Relaxed structures: PrMnGe

Films of PrMnGe with (100) faces were cut to different thicknesses. Each has the bulk's composition, and bare surfaces. The in-plane lattice was held at the bulk's, and all atoms relaxed.

PrMnGe (P4/nmm), spin-polarized, relaxed in PBEsol (our DFT code):
{"group": "P4/nmm", "origin": 2, "cell": {"a": 3.982, "c": 7.134}, "sites": [["Ge", "2c", 0.25, 0.25, 0.2017], ["Mn", "2a", 0.25, 0.75, 0], ["Pr", "2c", 0.25, 0.25, 0.666]]}

PrMnGe (P4/nmm), spin-polarized, relaxed in r2SCAN (our DFT code) (doubtful):
{"group": "P4/nmm", "origin": 2, "cell": {"a": 4.225, "c": 7.613}, "sites": [["Ge", "2c", 0.25, 0.25, 0.2115], ["Mn", "2a", 0.25, 0.75, 0], ["Pr", "2c", 0.25, 0.25, 0.645]]}

PrMnGe (P4/nmm), spin-polarized, relaxed in TM (VASP):
{"group": "P4/nmm", "origin": 2, "cell": {"a": 4.027, "c": 7.23}, "sites": [["Ge", "2c", 0.25, 0.25, 0.2041], ["Mn", "2a", 0.25, 0.75, 0], ["Pr", "2c", 0.25, 0.25, 0.668]]}

The (100) surface of PrMnGe (P4/nmm), 4.0 Å film, spin-polarized, relaxed in PBEsol (our DFT code):
6
Lattice="3.9818 0 0 0 7.1342 0 0 0 14.9906" pbc="T T F"
Pr 1.991 2.353 6.392
Ge 1.991 5.575 6.564
Mn 0 6.988 6.634
Mn 1.991 0.146 8.357
Ge 0 1.559 8.427
Pr 0 4.781 8.599
